Crystal record: K2H4CdCr2O10 (P-1)

The starting structure is a calculated one from the Open Quantum Materials Database.

HSE06: hybrid DFT (our DFT code), gave the structure
r2SCAN: meta-GGA DFT (our DFT code), relaxed for itself
PET-MAD-S 1.6: machine-learned potential, relaxed for itself
PBEsol: plane-wave DFT (our DFT code), relaxed for itself

Computing times, on virtual CPUs of a shared AMD EPYC server
Method | k-points | One run
HSE06 (our DFT code) | 4×4×3 | 80 s on 2 CPUs
HSE06 (VASP) | 2×2×2 | not given
PBEsol (our DFT code) | 4×4×3 | 48 s on 1 CPU
r2SCAN (our DFT code) | 4×4×3 | 65 s on 1 CPU
revTPSS (VASP) | 4×4×3 | not given
RS-DDH (our DFT code) | 2×2×2 | 65 s on 1 CPU
PET-MAD-S 1.6 | n/a | under 1 s on 1 CPU
One run is the wall time to compute the 19-atom cell from scratch, at fixed geometry with those k-points, plus any analysis of its bands, orbitals and charges, which differs between methods. One run of RS-DDH (our DFT code) leaves out the run for its permittivity. Semilocal runs correct the energies, forces and stresses of HSE06 (VASP) for a coarse k-mesh, and a single run's time leaves them out.

The properties listed below are for a state with no moment on Cr.

The crystal is triclinic (P-1). Its primitive cell in extended XYZ format, in Å:
19
Lattice="5.9491 -0.0313 0.0401 -2.1645 6.1149 -0.1296 -0.8752 -3.0336 7.0448" pbc="T T T"
H -0.543 -1.21 4.83
H 3.452 4.26 2.125
H 0.112 -0.427 2.81
H 2.797 3.477 4.145
O -1.981 5.106 1.893
O 4.891 -2.056 5.062
O -1.543 1.512 6.122
O 4.452 1.538 0.833
O 0.081 0.291 4.385
O 2.829 2.759 2.57
O -0.14 2.934 4.368
O 3.05 0.116 2.587
O 1.792 1.343 0.594
O 1.118 1.707 6.361
K 0.347 3.592 1.623
K 2.562 -0.542 5.333
Cr -0.128 1.64 5.292
Cr 3.037 1.41 1.663
Cd 0 0 0

Cd has 6 O at 2.27 to 2.32 Å.

Formation energy (eV/atom): HSE06 gives −1.477, r2SCAN gives −1.681, PBEsol gives −1.642
Bulk modulus (GPa): PET-MAD-S 1.6 gives 37, PBEsol gives 37
Shear modulus (GPa): PET-MAD-S 1.6 gives 16, PBEsol gives 17

At 0 K, PBEsol finds no imaginary vibration at the zone centre.